Relaxed structures: YScIn2N4

Biaxial strain was applied to YScIn2N4 in the (001) plane. Positive strain is tensile. The atoms and the rest of the lattice relaxed, so that the only stress is the imposed one.

YScIn2N4 (P4mm), relaxed in vdW-DF3-opt1 (Quantum ESPRESSO):
{"group": "P4mm", "cell": {"a": 3.325, "c": 9.252}, "sites": [["In", "1a", 0, 0, 0.5069], ["In", "1b", 0.5, 0.5, 0.7547], ["N", "1a", 0, 0, 0.2363], ["N", "1a", 0, 0, 0.752], ["N", "1b", 0.5, 0.5, 0.5082], ["N", "1b", 0.5, 0.5, 0.9978], ["Sc", "1a", 0, 0, 0.9945], ["Y", "1b", 0.5, 0.5, 0.2496]]}

YScIn2N4 (P4mm), relaxed in HISS (our DFT code):
{"group": "P4mm", "cell": {"a": 3.312, "c": 9.181}, "sites": [["In", "1a", 0, 0, 0.507], ["In", "1b", 0.5, 0.5, 0.753], ["N", "1a", 0, 0, 0.2415], ["N", "1a", 0, 0, 0.7516], ["N", "1b", 0.5, 0.5, 0.5094], ["N", "1b", 0.5, 0.5, 0.9952], ["Sc", "1a", 0, 0, 0.9919], ["Y", "1b", 0.5, 0.5, 0.2504]]}

YScIn2N4 (P4mm), -2% biaxial strain in the (001) plane, relaxed in HSE06 (our DFT code):
{"group": "P4mm", "cell": {"a": 3.259, "c": 9.407}, "sites": [["In", "1a", 0, 0, 0.5097], ["In", "1b", 0.5, 0.5, 0.7557], ["N", "1a", 0, 0, 0.2346], ["N", "1a", 0, 0, 0.7514], ["N", "1b", 0.5, 0.5, 0.507], ["N", "1b", 0.5, 0.5, 0.9962], ["Sc", "1a", 0, 0, 0.9957], ["Y", "1b", 0.5, 0.5, 0.2497]]}

YScIn2N4 (P4mm), -2% biaxial strain in the (001) plane, relaxed in PBEsol (our DFT code):
{"group": "P4mm", "cell": {"a": 3.252, "c": 9.413}, "sites": [["In", "1a", 0, 0, 0.5099], ["In", "1b", 0.5, 0.5, 0.7571], ["N", "1a", 0, 0, 0.2314], ["N", "1a", 0, 0, 0.7511], ["N", "1b", 0.5, 0.5, 0.5059], ["N", "1b", 0.5, 0.5, 0.9976], ["Sc", "1a", 0, 0, 0.9973], ["Y", "1b", 0.5, 0.5, 0.2496]]}

YScIn2N4 (P4mm), -2% biaxial strain in the (001) plane, relaxed in r2SCAN (our DFT code):
{"group": "P4mm", "cell": {"a": 3.268, "c": 9.451}, "sites": [["In", "1a", 0, 0, 0.5104], ["In", "1b", 0.5, 0.5, 0.7564], ["N", "1a", 0, 0, 0.233], ["N", "1a", 0, 0, 0.7512], ["N", "1b", 0.5, 0.5, 0.5068], ["N", "1b", 0.5, 0.5, 0.9963], ["Sc", "1a", 0, 0, 0.9964], ["Y", "1b", 0.5, 0.5, 0.2496]]}

YScIn2N4 (P4mm), -2% biaxial strain in the (001) plane, relaxed in vdW-DF3-opt1 (Quantum ESPRESSO):
{"group": "P4mm", "cell": {"a": 3.259, "c": 9.434}, "sites": [["In", "1a", 0, 0, 0.51], ["In", "1b", 0.5, 0.5, 0.7571], ["N", "1a", 0, 0, 0.2312], ["N", "1a", 0, 0, 0.7513], ["N", "1b", 0.5, 0.5, 0.506], ["N", "1b", 0.5, 0.5, 0.9975], ["Sc", "1a", 0, 0, 0.9972], ["Y", "1b", 0.5, 0.5, 0.2497]]}

YScIn2N4 (P4mm), -2% biaxial strain in the (001) plane, relaxed in HISS (our DFT code):
{"group": "P4mm", "cell": {"a": 3.246, "c": 9.352}, "sites": [["In", "1a", 0, 0, 0.5093], ["In", "1b", 0.5, 0.5, 0.7548], ["N", "1a", 0, 0, 0.2371], ["N", "1a", 0, 0, 0.7512], ["N", "1b", 0.5, 0.5, 0.5078], ["N", "1b", 0.5, 0.5, 0.9952], ["Sc", "1a", 0, 0, 0.9943], ["Y", "1b", 0.5, 0.5, 0.2503]]}

YScIn2N4 (P4mm), -1% biaxial strain in the (001) plane, relaxed in HSE06 (our DFT code):
{"group": "P4mm", "cell": {"a": 3.293, "c": 9.311}, "sites": [["In", "1a", 0, 0, 0.5079], ["In", "1b", 0.5, 0.5, 0.7544], ["N", "1a", 0, 0, 0.2376], ["N", "1a", 0, 0, 0.7519], ["N", "1b", 0.5, 0.5, 0.5081], ["N", "1b", 0.5, 0.5, 0.9964], ["Sc", "1a", 0, 0, 0.9941], ["Y", "1b", 0.5, 0.5, 0.2497]]}

YScIn2N4 (P4mm), -1% biaxial strain in the (001) plane, relaxed in PBEsol (our DFT code):
{"group": "P4mm", "cell": {"a": 3.286, "c": 9.312}, "sites": [["In", "1a", 0, 0, 0.5079], ["In", "1b", 0.5, 0.5, 0.7556], ["N", "1a", 0, 0, 0.2345], ["N", "1a", 0, 0, 0.7517], ["N", "1b", 0.5, 0.5, 0.5073], ["N", "1b", 0.5, 0.5, 0.9978], ["Sc", "1a", 0, 0, 0.9957], ["Y", "1b", 0.5, 0.5, 0.2495]]}

YScIn2N4 (P4mm), -1% biaxial strain in the (001) plane, relaxed in r2SCAN (our DFT code):
{"group": "P4mm", "cell": {"a": 3.302, "c": 9.351}, "sites": [["In", "1a", 0, 0, 0.5083], ["In", "1b", 0.5, 0.5, 0.7549], ["N", "1a", 0, 0, 0.2363], ["N", "1a", 0, 0, 0.7518], ["N", "1b", 0.5, 0.5, 0.508], ["N", "1b", 0.5, 0.5, 0.9966], ["Sc", "1a", 0, 0, 0.9947], ["Y", "1b", 0.5, 0.5, 0.2495]]}

YScIn2N4 (P4mm), -1% biaxial strain in the (001) plane, relaxed in vdW-DF3-opt1 (Quantum ESPRESSO):
{"group": "P4mm", "cell": {"a": 3.292, "c": 9.336}, "sites": [["In", "1a", 0, 0, 0.5081], ["In", "1b", 0.5, 0.5, 0.7556], ["N", "1a", 0, 0, 0.2343], ["N", "1a", 0, 0, 0.7518], ["N", "1b", 0.5, 0.5, 0.5073], ["N", "1b", 0.5, 0.5, 0.9978], ["Sc", "1a", 0, 0, 0.9957], ["Y", "1b", 0.5, 0.5, 0.2495]]}

YScIn2N4 (P4mm), -1% biaxial strain in the (001) plane, relaxed in HISS (our DFT code):
{"group": "P4mm", "cell": {"a": 3.279, "c": 9.261}, "sites": [["In", "1a", 0, 0, 0.5078], ["In", "1b", 0.5, 0.5, 0.7536], ["N", "1a", 0, 0, 0.2399], ["N", "1a", 0, 0, 0.7515], ["N", "1b", 0.5, 0.5, 0.5087], ["N", "1b", 0.5, 0.5, 0.9953], ["Sc", "1a", 0, 0, 0.9929], ["Y", "1b", 0.5, 0.5, 0.2503]]}

YScIn2N4 (P4mm), +1% biaxial strain in the (001) plane, relaxed in HSE06 (our DFT code):
{"group": "P4mm", "cell": {"a": 3.359, "c": 9.154}, "sites": [["In", "1a", 0, 0, 0.5063], ["In", "1b", 0.5, 0.5, 0.7532], ["N", "1a", 0, 0, 0.2407], ["N", "1a", 0, 0, 0.7521], ["N", "1b", 0.5, 0.5, 0.5093], ["N", "1b", 0.5, 0.5, 0.9962], ["Sc", "1a", 0, 0, 0.9921], ["Y", "1b", 0.5, 0.5, 0.25]]}

YScIn2N4 (P4mm), +1% biaxial strain in the (001) plane, relaxed in PBEsol (our DFT code):
{"group": "P4mm", "cell": {"a": 3.352, "c": 9.154}, "sites": [["In", "1a", 0, 0, 0.5059], ["In", "1b", 0.5, 0.5, 0.7542], ["N", "1a", 0, 0, 0.2381], ["N", "1a", 0, 0, 0.7522], ["N", "1b", 0.5, 0.5, 0.5088], ["N", "1b", 0.5, 0.5, 0.9977], ["Sc", "1a", 0, 0, 0.9935], ["Y", "1b", 0.5, 0.5, 0.2497]]}

YScIn2N4 (P4mm), +1% biaxial strain in the (001) plane, relaxed in r2SCAN (our DFT code):
{"group": "P4mm", "cell": {"a": 3.368, "c": 9.192}, "sites": [["In", "1a", 0, 0, 0.5065], ["In", "1b", 0.5, 0.5, 0.7536], ["N", "1a", 0, 0, 0.2398], ["N", "1a", 0, 0, 0.7521], ["N", "1b", 0.5, 0.5, 0.5093], ["N", "1b", 0.5, 0.5, 0.9964], ["Sc", "1a", 0, 0, 0.9925], ["Y", "1b", 0.5, 0.5, 0.2498]]}

YScIn2N4 (P4mm), +1% biaxial strain in the (001) plane, relaxed in vdW-DF3-opt1 (Quantum ESPRESSO):
{"group": "P4mm", "cell": {"a": 3.359, "c": 9.176}, "sites": [["In", "1a", 0, 0, 0.5061], ["In", "1b", 0.5, 0.5, 0.7542], ["N", "1a", 0, 0, 0.2378], ["N", "1a", 0, 0, 0.7522], ["N", "1b", 0.5, 0.5, 0.5089], ["N", "1b", 0.5, 0.5, 0.9976], ["Sc", "1a", 0, 0, 0.9935], ["Y", "1b", 0.5, 0.5, 0.2497]]}

YScIn2N4 (P4mm), +1% biaxial strain in the (001) plane, relaxed in HISS (our DFT code):
{"group": "P4mm", "cell": {"a": 3.345, "c": 9.108}, "sites": [["In", "1a", 0, 0, 0.5064], ["In", "1b", 0.5, 0.5, 0.7526], ["N", "1a", 0, 0, 0.2426], ["N", "1a", 0, 0, 0.7516], ["N", "1b", 0.5, 0.5, 0.5099], ["N", "1b", 0.5, 0.5, 0.9951], ["Sc", "1a", 0, 0, 0.9911], ["Y", "1b", 0.5, 0.5, 0.2506]]}

YScIn2N4 (P4mm), +2% biaxial strain in the (001) plane, relaxed in HSE06 (our DFT code):
{"group": "P4mm", "cell": {"a": 3.392, "c": 9.084}, "sites": [["In", "1a", 0, 0, 0.5058], ["In", "1b", 0.5, 0.5, 0.753], ["N", "1a", 0, 0, 0.2417], ["N", "1a", 0, 0, 0.7521], ["N", "1b", 0.5, 0.5, 0.5098], ["N", "1b", 0.5, 0.5, 0.996], ["Sc", "1a", 0, 0, 0.9914], ["Y", "1b", 0.5, 0.5, 0.2502]]}

YScIn2N4 (P4mm), +2% biaxial strain in the (001) plane, relaxed in PBEsol (our DFT code):
{"group": "P4mm", "cell": {"a": 3.385, "c": 9.084}, "sites": [["In", "1a", 0, 0, 0.5054], ["In", "1b", 0.5, 0.5, 0.7539], ["N", "1a", 0, 0, 0.2392], ["N", "1a", 0, 0, 0.7522], ["N", "1b", 0.5, 0.5, 0.5093], ["N", "1b", 0.5, 0.5, 0.9975], ["Sc", "1a", 0, 0, 0.9926], ["Y", "1b", 0.5, 0.5, 0.2499]]}

YScIn2N4 (P4mm), +2% biaxial strain in the (001) plane, relaxed in r2SCAN (our DFT code):
{"group": "P4mm", "cell": {"a": 3.402, "c": 9.122}, "sites": [["In", "1a", 0, 0, 0.506], ["In", "1b", 0.5, 0.5, 0.7532], ["N", "1a", 0, 0, 0.2409], ["N", "1a", 0, 0, 0.7522], ["N", "1b", 0.5, 0.5, 0.5098], ["N", "1b", 0.5, 0.5, 0.9963], ["Sc", "1a", 0, 0, 0.9917], ["Y", "1b", 0.5, 0.5, 0.25]]}

YScIn2N4 (P4mm), +2% biaxial strain in the (001) plane, relaxed in vdW-DF3-opt1 (Quantum ESPRESSO):
{"group": "P4mm", "cell": {"a": 3.392, "c": 9.106}, "sites": [["In", "1a", 0, 0, 0.5055], ["In", "1b", 0.5, 0.5, 0.7538], ["N", "1a", 0, 0, 0.239], ["N", "1a", 0, 0, 0.7523], ["N", "1b", 0.5, 0.5, 0.5094], ["N", "1b", 0.5, 0.5, 0.9974], ["Sc", "1a", 0, 0, 0.9926], ["Y", "1b", 0.5, 0.5, 0.2499]]}

YScIn2N4 (P4mm), +2% biaxial strain in the (001) plane, relaxed in HISS (our DFT code):
{"group": "P4mm", "cell": {"a": 3.378, "c": 9.039}, "sites": [["In", "1a", 0, 0, 0.5061], ["In", "1b", 0.5, 0.5, 0.7524], ["N", "1a", 0, 0, 0.2435], ["N", "1a", 0, 0, 0.7516], ["N", "1b", 0.5, 0.5, 0.5103], ["N", "1b", 0.5, 0.5, 0.9949], ["Sc", "1a", 0, 0, 0.9905], ["Y", "1b", 0.5, 0.5, 0.2509]]}

YScIn2N4 (P4mm), +2% biaxial strain in the (001) plane, other dimensions held, relaxed in HSE06 (our DFT code):
{"group": "P4mm", "cell": {"a": 3.392, "c": 9.229}, "sites": [["In", "1a", 0, 0, 0.5071], ["In", "1b", 0.5, 0.5, 0.7532], ["N", "1a", 0, 0, 0.2405], ["N", "1a", 0, 0, 0.7524], ["N", "1b", 0.5, 0.5, 0.5097], ["N", "1b", 0.5, 0.5, 0.9958], ["Sc", "1a", 0, 0, 0.9916], ["Y", "1b", 0.5, 0.5, 0.2496]]}

YScIn2N4 (P4mm), +2% biaxial strain in the (001) plane, other dimensions held, relaxed in PBEsol (our DFT code):
{"group": "P4mm", "cell": {"a": 3.385, "c": 9.229}, "sites": [["In", "1a", 0, 0, 0.5069], ["In", "1b", 0.5, 0.5, 0.7543], ["N", "1a", 0, 0, 0.2375], ["N", "1a", 0, 0, 0.7525], ["N", "1b", 0.5, 0.5, 0.509], ["N", "1b", 0.5, 0.5, 0.9974], ["Sc", "1a", 0, 0, 0.9933], ["Y", "1b", 0.5, 0.5, 0.2492]]}

YScIn2N4 (P4mm), +2% biaxial strain in the (001) plane, other dimensions held, relaxed in r2SCAN (our DFT code):
{"group": "P4mm", "cell": {"a": 3.402, "c": 9.268}, "sites": [["In", "1a", 0, 0, 0.5074], ["In", "1b", 0.5, 0.5, 0.7536], ["N", "1a", 0, 0, 0.2393], ["N", "1a", 0, 0, 0.7524], ["N", "1b", 0.5, 0.5, 0.5097], ["N", "1b", 0.5, 0.5, 0.9961], ["Sc", "1a", 0, 0, 0.9922], ["Y", "1b", 0.5, 0.5, 0.2493]]}

YScIn2N4 (P4mm), +2% biaxial strain in the (001) plane, other dimensions held, relaxed in vdW-DF3-opt1 (Quantum ESPRESSO):
{"group": "P4mm", "cell": {"a": 3.392, "c": 9.252}, "sites": [["In", "1a", 0, 0, 0.5071], ["In", "1b", 0.5, 0.5, 0.7543], ["N", "1a", 0, 0, 0.2372], ["N", "1a", 0, 0, 0.7525], ["N", "1b", 0.5, 0.5, 0.509], ["N", "1b", 0.5, 0.5, 0.9974], ["Sc", "1a", 0, 0, 0.9933], ["Y", "1b", 0.5, 0.5, 0.2492]]}

YScIn2N4 (P4mm), +2% biaxial strain in the (001) plane, other dimensions held, relaxed in HISS (our DFT code):
{"group": "P4mm", "cell": {"a": 3.378, "c": 9.181}, "sites": [["In", "1a", 0, 0, 0.5072], ["In", "1b", 0.5, 0.5, 0.7525], ["N", "1a", 0, 0, 0.2427], ["N", "1a", 0, 0, 0.7518], ["N", "1b", 0.5, 0.5, 0.5104], ["N", "1b", 0.5, 0.5, 0.9946], ["Sc", "1a", 0, 0, 0.9904], ["Y", "1b", 0.5, 0.5, 0.2504]]}
